Relaxed structures: ZnS

In ZnS, one S atom in 32 (site 1 of 4) was replaced by I or Bi. All runs used one cell of 64 atoms, in which the atoms and the lattice relaxed.

I substituting for S (site 1 of 4) in ZnS (P63mc), 1 in 32, spin-polarized, relaxed in r2SCAN:
{"group": "P3m1", "cell": {"a": 7.651, "c": 25.107}, "sites": [["I", "1a", 0, 0, 0.0972], ["S", "1a", 0, 0, 0.594], ["S", "1b", "1/3", "2/3", 0.3485], ["S", "1b", "1/3", "2/3", 0.7173], ["S", "1b", "1/3", "2/3", 0.9665], ["S", "1c", "2/3", "1/3", 0.219], ["S", "1c", "2/3", "1/3", 0.4701], ["S", "1c", "2/3", "1/3", 0.841], ["S", "3d", 0.1663, 0.3326, 0.4702], ["S", "3d", 0.167, 0.3341, 0.8416], ["S", "3d", 0.1677, 0.3354, 0.2234], ["S", "3d", 0.3331, 0.1665, 0.7174], ["S", "3d", 0.3341, 0.1671, 0.3458], ["S", "3d", 0.3353, 0.1676, 0.9647], ["S", "3d", 0.5, 0, 0.5937], ["S", "3d", 0.5059, 0.0119, 0.0896], ["Zn", "1a", 0, 0, 0.5011], ["Zn", "1a", 0, 0, 0.9905], ["Zn", "1b", "1/3", "2/3", 0.2561], ["Zn", "1b", "1/3", "2/3", 0.6242], ["Zn", "1b", "1/3", "2/3", 0.873], ["Zn", "1c", "2/3", "1/3", 0.1257], ["Zn", "1c", "2/3", "1/3", 0.3771], ["Zn", "1c", "2/3", "1/3", 0.7478], ["Zn", "3d", 0.0001, 0.5, 0.5006], ["Zn", "3d", 0.1657, 0.3315, 0.3771], ["Zn", "3d", 0.1669, 0.3338, 0.7482], ["Zn", "3d", 0.2097, 0.4194, 0.1336], ["Zn", "3d", 0.3334, 0.1667, 0.6243], ["Zn", "3d", 0.3339, 0.167, 0.8716], ["Zn", "3d", 0.3349, 0.1674, 0.2523], ["Zn", "3d", 0.5003, 0.0005, 0.9969]]}

I substituting for S (site 1 of 4) in ZnS (P63mc), 1 in 32, spin-polarized, relaxed in PBEsol:
{"group": "P3m1", "cell": {"a": 7.609, "c": 24.941}, "sites": [["I", "1a", 0, 0, 0.0967], ["S", "1a", 0, 0, 0.594], ["S", "1b", "1/3", "2/3", 0.3479], ["S", "1b", "1/3", "2/3", 0.7175], ["S", "1b", "1/3", "2/3", 0.9669], ["S", "1c", "2/3", "1/3", 0.2192], ["S", "1c", "2/3", "1/3", 0.47], ["S", "1c", "2/3", "1/3", 0.8411], ["S", "3d", 0.1664, 0.3327, 0.47], ["S", "3d", 0.167, 0.3341, 0.8419], ["S", "3d", 0.1677, 0.3354, 0.2228], ["S", "3d", 0.3329, 0.1665, 0.7176], ["S", "3d", 0.3341, 0.167, 0.3456], ["S", "3d", 0.3363, 0.1682, 0.9651], ["S", "3d", 0.5, 0, 0.5938], ["S", "3d", 0.5051, 0.0102, 0.0905], ["Zn", "1a", 0, 0, 0.501], ["Zn", "1a", 0, 0, 0.9888], ["Zn", "1b", "1/3", "2/3", 0.2556], ["Zn", "1b", "1/3", "2/3", 0.6243], ["Zn", "1b", "1/3", "2/3", 0.8731], ["Zn", "1c", "2/3", "1/3", 0.1262], ["Zn", "1c", "2/3", "1/3", 0.3771], ["Zn", "1c", "2/3", "1/3", 0.7477], ["Zn", "3d", 0, 0.5, 0.9972], ["Zn", "3d", 0.0002, 0.5001, 0.5006], ["Zn", "3d", 0.1658, 0.3317, 0.3771], ["Zn", "3d", 0.1669, 0.3337, 0.7483], ["Zn", "3d", 0.2034, 0.4067, 0.1327], ["Zn", "3d", 0.3333, 0.1667, 0.6243], ["Zn", "3d", 0.3342, 0.1671, 0.8716], ["Zn", "3d", 0.335, 0.1675, 0.2524]]}

I substituting for S (site 1 of 4) in ZnS (P63mc), 1 in 32, spin-polarized, relaxed in r2SCAN+rVV10:
{"group": "P3m1", "cell": {"a": 7.621, "c": 25.014}, "sites": [["I", "1a", 0, 0, 0.0976], ["S", "1a", 0, 0, 0.594], ["S", "1b", "1/3", "2/3", 0.3486], ["S", "1b", "1/3", "2/3", 0.7173], ["S", "1b", "1/3", "2/3", 0.9665], ["S", "1c", "2/3", "1/3", 0.219], ["S", "1c", "2/3", "1/3", 0.4701], ["S", "1c", "2/3", "1/3", 0.841], ["S", "3d", 0.1663, 0.3325, 0.4702], ["S", "3d", 0.1671, 0.3341, 0.8416], ["S", "3d", 0.1677, 0.3354, 0.2233], ["S", "3d", 0.3331, 0.1665, 0.7174], ["S", "3d", 0.3342, 0.1671, 0.3457], ["S", "3d", 0.3352, 0.1676, 0.9647], ["S", "3d", 0.5, 0, 0.5937], ["S", "3d", 0.5061, 0.0122, 0.0894], ["Zn", "1a", 0, 0, 0.5011], ["Zn", "1a", 0, 0, 0.9907], ["Zn", "1b", "1/3", "2/3", 0.2562], ["Zn", "1b", "1/3", "2/3", 0.6242], ["Zn", "1b", "1/3", "2/3", 0.8731], ["Zn", "1c", "2/3", "1/3", 0.1259], ["Zn", "1c", "2/3", "1/3", 0.3771], ["Zn", "1c", "2/3", "1/3", 0.7478], ["Zn", "3d", 0.0001, 0.5001, 0.5006], ["Zn", "3d", 0.1657, 0.3313, 0.3771], ["Zn", "3d", 0.1669, 0.3338, 0.7483], ["Zn", "3d", 0.2098, 0.4196, 0.1335], ["Zn", "3d", 0.3335, 0.1667, 0.6243], ["Zn", "3d", 0.3339, 0.1669, 0.8717], ["Zn", "3d", 0.3348, 0.1674, 0.2522], ["Zn", "3d", 0.5003, 0.0005, 0.9968]]}

Bi substituting for S (site 1 of 4) in ZnS (P63mc), 1 in 32, spin-polarized, relaxed in r2SCAN:
{"group": "P3m1", "cell": {"a": 7.643, "c": 25.138}, "sites": [["Bi", "1a", 0, 0, 0.0901], ["S", "1a", 0, 0, 0.5938], ["S", "1b", "1/3", "2/3", 0.3496], ["S", "1b", "1/3", "2/3", 0.7173], ["S", "1b", "1/3", "2/3", 0.9677], ["S", "1c", "2/3", "1/3", 0.2195], ["S", "1c", "2/3", "1/3", 0.4697], ["S", "1c", "2/3", "1/3", 0.8388], ["S", "3d", 0.1662, 0.3324, 0.4702], ["S", "3d", 0.167, 0.3341, 0.8419], ["S", "3d", 0.1699, 0.3399, 0.2235], ["S", "3d", 0.3319, 0.166, 0.7171], ["S", "3d", 0.3336, 0.1668, 0.3455], ["S", "3d", 0.3413, 0.1706, 0.9638], ["S", "3d", 0.5001, 0.0001, 0.5936], ["S", "3d", 0.5004, 0.0009, 0.0934], ["Zn", "1a", 0, 0, 0.5013], ["Zn", "1a", 0, 0, 0.9875], ["Zn", "1b", "1/3", "2/3", 0.2579], ["Zn", "1b", "1/3", "2/3", 0.6244], ["Zn", "1b", "1/3", "2/3", 0.8739], ["Zn", "1c", "2/3", "1/3", 0.1261], ["Zn", "1c", "2/3", "1/3", 0.3768], ["Zn", "1c", "2/3", "1/3", 0.7464], ["Zn", "3d", 0.0001, 0.5, 0.9985], ["Zn", "3d", 0.1652, 0.3305, 0.3775], ["Zn", "3d", 0.167, 0.3341, 0.7488], ["Zn", "3d", 0.1799, 0.3598, 0.1314], ["Zn", "3d", 0.333, 0.1665, 0.6244], ["Zn", "3d", 0.3344, 0.1672, 0.252], ["Zn", "3d", 0.3377, 0.1689, 0.8713], ["Zn", "3d", 0.5001, 0.0001, 0.5007]]}

Bi substituting for S (site 1 of 4) in ZnS (P63mc), 1 in 32, spin-polarized, relaxed in PBEsol:
{"group": "P3m1", "cell": {"a": 7.594, "c": 24.986}, "sites": [["Bi", "1a", 0, 0, 0.0899], ["S", "1a", 0, 0, 0.5938], ["S", "1b", "1/3", "2/3", 0.3499], ["S", "1b", "1/3", "2/3", 0.7174], ["S", "1b", "1/3", "2/3", 0.9676], ["S", "1c", "2/3", "1/3", 0.2194], ["S", "1c", "2/3", "1/3", 0.4696], ["S", "1c", "2/3", "1/3", 0.8387], ["S", "3d", 0.1662, 0.3323, 0.4703], ["S", "3d", 0.167, 0.3341, 0.842], ["S", "3d", 0.17, 0.3401, 0.2236], ["S", "3d", 0.3318, 0.1659, 0.7172], ["S", "3d", 0.3336, 0.1668, 0.3454], ["S", "3d", 0.3416, 0.1708, 0.9638], ["S", "3d", 0.5001, 0.0001, 0.5936], ["S", "3d", 0.5005, 0.001, 0.0932], ["Zn", "1a", 0, 0, 0.5013], ["Zn", "1a", 0, 0, 0.987], ["Zn", "1b", "1/3", "2/3", 0.2582], ["Zn", "1b", "1/3", "2/3", 0.6245], ["Zn", "1b", "1/3", "2/3", 0.874], ["Zn", "1c", "2/3", "1/3", 0.126], ["Zn", "1c", "2/3", "1/3", 0.3768], ["Zn", "1c", "2/3", "1/3", 0.7463], ["Zn", "3d", 0.0002, 0.5001, 0.9986], ["Zn", "3d", 0.1651, 0.3302, 0.3775], ["Zn", "3d", 0.1671, 0.3341, 0.7488], ["Zn", "3d", 0.1801, 0.3601, 0.1314], ["Zn", "3d", 0.333, 0.1665, 0.6244], ["Zn", "3d", 0.3344, 0.1672, 0.2519], ["Zn", "3d", 0.3379, 0.169, 0.8713], ["Zn", "3d", 0.5001, 0.0001, 0.5007]]}

Bi substituting for S (site 1 of 4) in ZnS (P63mc), 1 in 32, spin-polarized, relaxed in r2SCAN+rVV10:
{"group": "P3m1", "cell": {"a": 7.613, "c": 25.049}, "sites": [["Bi", "1a", 0, 0, 0.0899], ["S", "1a", 0, 0, 0.5938], ["S", "1b", "1/3", "2/3", 0.3497], ["S", "1b", "1/3", "2/3", 0.7173], ["S", "1b", "1/3", "2/3", 0.9677], ["S", "1c", "2/3", "1/3", 0.2193], ["S", "1c", "2/3", "1/3", 0.4696], ["S", "1c", "2/3", "1/3", 0.8387], ["S", "3d", 0.1662, 0.3323, 0.4702], ["S", "3d", 0.1671, 0.3341, 0.8419], ["S", "3d", 0.17, 0.34, 0.2235], ["S", "3d", 0.3318, 0.1659, 0.7171], ["S", "3d", 0.3336, 0.1668, 0.3454], ["S", "3d", 0.3415, 0.1708, 0.9638], ["S", "3d", 0.5001, 0.0001, 0.5936], ["S", "3d", 0.5005, 0.0009, 0.0933], ["Zn", "1a", 0, 0, 0.5013], ["Zn", "1a", 0, 0, 0.9872], ["Zn", "1b", "1/3", "2/3", 0.2581], ["Zn", "1b", "1/3", "2/3", 0.6245], ["Zn", "1b", "1/3", "2/3", 0.874], ["Zn", "1c", "2/3", "1/3", 0.126], ["Zn", "1c", "2/3", "1/3", 0.3768], ["Zn", "1c", "2/3", "1/3", 0.7463], ["Zn", "3d", 0.0001, 0.5, 0.9986], ["Zn", "3d", 0.1651, 0.3302, 0.3775], ["Zn", "3d", 0.1671, 0.3341, 0.7488], ["Zn", "3d", 0.18, 0.3599, 0.1314], ["Zn", "3d", 0.333, 0.1665, 0.6244], ["Zn", "3d", 0.3344, 0.1672, 0.2519], ["Zn", "3d", 0.3379, 0.1689, 0.8713], ["Zn", "3d", 0.5001, 0.0001, 0.5007]]}
